Relaxed structures: EuOBr

A uniaxial stress strained EuOBr along [001]. Positive strain is tensile. The atoms and the rest of the lattice relaxed, so that the only stress is the imposed one.

EuOBr (P4/nmm), spin-polarized, relaxed in rev-vdW-DF2 (VASP):
{"group": "P4/nmm", "origin": 2, "cell": {"a": 3.937, "c": 7.844}, "sites": [["Br", "2c", 0.25, 0.25, 0.3501], ["Eu", "2c", 0.25, 0.25, 0.8481], ["O", "2a", 0.25, 0.75, 0]]}

EuOBr (P4/nmm), spin-polarized, relaxed in r2SCAN+D3(BJ) (VASP):
{"group": "P4/nmm", "origin": 2, "cell": {"a": 3.903, "c": 8.089}, "sites": [["Br", "2c", 0.25, 0.25, 0.3438], ["Eu", "2c", 0.25, 0.25, 0.8514], ["O", "2a", 0.25, 0.75, 0]]}

EuOBr (P4/nmm), +0.8% uniaxial strain along [001], spin-polarized, relaxed in rev-vdW-DF2 (VASP):
{"group": "P4/nmm", "origin": 2, "cell": {"a": 3.931, "c": 7.906}, "sites": [["Br", "2c", 0.25, 0.25, 0.3486], ["Eu", "2c", 0.25, 0.25, 0.8489], ["O", "2a", 0.25, 0.75, 0]]}

EuOBr (P4/nmm), +0.8% uniaxial strain along [001], spin-polarized, relaxed in r2SCAN+D3(BJ) (VASP):
{"group": "P4/nmm", "origin": 2, "cell": {"a": 3.899, "c": 8.151}, "sites": [["Br", "2c", 0.25, 0.25, 0.3423], ["Eu", "2c", 0.25, 0.25, 0.8522], ["O", "2a", 0.25, 0.75, 0]]}

EuOBr (P4/nmm), +1.6% uniaxial strain along [001], spin-polarized, relaxed in rev-vdW-DF2 (VASP):
{"group": "P4/nmm", "origin": 2, "cell": {"a": 3.925, "c": 7.969}, "sites": [["Br", "2c", 0.25, 0.25, 0.3472], ["Eu", "2c", 0.25, 0.25, 0.8497], ["O", "2a", 0.25, 0.75, 0]]}

EuOBr (P4/nmm), +1.6% uniaxial strain along [001], spin-polarized, relaxed in r2SCAN+D3(BJ) (VASP):
{"group": "P4/nmm", "origin": 2, "cell": {"a": 3.894, "c": 8.216}, "sites": [["Br", "2c", 0.25, 0.25, 0.3408], ["Eu", "2c", 0.25, 0.25, 0.8531], ["O", "2a", 0.25, 0.75, 0]]}

EuOBr (P4/nmm), +2.4% uniaxial strain along [001], spin-polarized, relaxed in rev-vdW-DF2 (VASP):
{"group": "P4/nmm", "origin": 2, "cell": {"a": 3.92, "c": 8.032}, "sites": [["Br", "2c", 0.25, 0.25, 0.3457], ["Eu", "2c", 0.25, 0.25, 0.8505], ["O", "2a", 0.25, 0.75, 0]]}

EuOBr (P4/nmm), +2.4% uniaxial strain along [001], spin-polarized, relaxed in r2SCAN+D3(BJ) (VASP):
{"group": "P4/nmm", "origin": 2, "cell": {"a": 3.89, "c": 8.281}, "sites": [["Br", "2c", 0.25, 0.25, 0.3391], ["Eu", "2c", 0.25, 0.25, 0.854], ["O", "2a", 0.25, 0.75, 0]]}

EuOBr (P4/nmm), +2.4% uniaxial strain along [001], other dimensions held, spin-polarized, relaxed in rev-vdW-DF2 (VASP):
{"group": "P4/nmm", "origin": 2, "cell": {"a": 3.937, "c": 8.032}, "sites": [["Br", "2c", 0.25, 0.25, 0.3448], ["Eu", "2c", 0.25, 0.25, 0.8514], ["O", "2a", 0.25, 0.75, 0]]}

EuOBr (P4/nmm), +2.4% uniaxial strain along [001], other dimensions held, spin-polarized, relaxed in r2SCAN+D3(BJ) (VASP):
{"group": "P4/nmm", "origin": 2, "cell": {"a": 3.902, "c": 8.281}, "sites": [["Br", "2c", 0.25, 0.25, 0.3385], ["Eu", "2c", 0.25, 0.25, 0.8547], ["O", "2a", 0.25, 0.75, 0]]}
